Computed properties of Cu2ScAlO4 (P-6m2)

This crystal was built from CuGaO2 (P63/mmc) by replacing Ga by Sc, then making a 2 + 2 superlattice of Sc and Al (0001) planes.

Method
We optimised the atoms and lattice with plane-wave PBEsol in Quantum ESPRESSO, keeping the symmetry. We then ran r2SCAN (VASP) on the result. For comparison we relaxed it with the machine-learned potential MACE-MPA-0.

Computing times, on virtual CPUs of a shared server
Method | k-points | One run
PBEsol (Quantum ESPRESSO) | 9×9×1 | 2.5 min on 4 CPUs
r2SCAN (VASP) | 9×9×1 | not given
MACE-MPA-0 | n/a | under 1 s on 1 CPU
One run is the wall time to compute the 16-atom cell from scratch, at fixed geometry with those k-points, plus any analysis of its bands, orbitals and charges, which differs between methods.

Properties
Property | Method and value
Band gap (eV) | PBEsol gives 1.89, r2SCAN gives 2.25
Formation energy (eV/atom) | PBEsol gives −2.210, MACE-MPA-0 gives −2.291
Volume per atom (Å³) | PBEsol gives 11.24, MACE-MPA-0 gives 11.71
Bulk modulus (GPa) | MACE-MPA-0 gives 137
Harmonic-mean electron mass (m_e) | PBEsol gives 0.659

In PBEsol the gap is indirect; the valence edge is mainly Cu d.

Stability
At 0 K, MACE-MPA-0 finds no imaginary vibration in a supercell of 64 atoms.

Structure
data_Cu2ScAlO4
_symmetry_space_group_name_H-M 'P-6m2'
_symmetry_Int_Tables_number 187
_cell_length_a 3.024
_cell_length_b 3.024
_cell_length_c 22.706
_cell_angle_alpha 90
_cell_angle_beta 90
_cell_angle_gamma 120
loop_
_atom_site_label
_atom_site_fract_x
_atom_site_fract_y
_atom_site_fract_z
O1 0.6667 0.3333 0.0813
O2 0.6667 0.3333 0.4197
O3 0.3333 0.6667 0.3236
O4 0.3333 0.6667 0.162
Cu1 0.3333 0.6667 0.2433
Cu2 0.6667 0.3333 0
Cu3 0.6667 0.3333 0.5
Al1 0 0 0.1216
Sc1 0 0 0.3716

Sc has 6 O at 2.06 Å; Al has 6 O at 1.97 Å.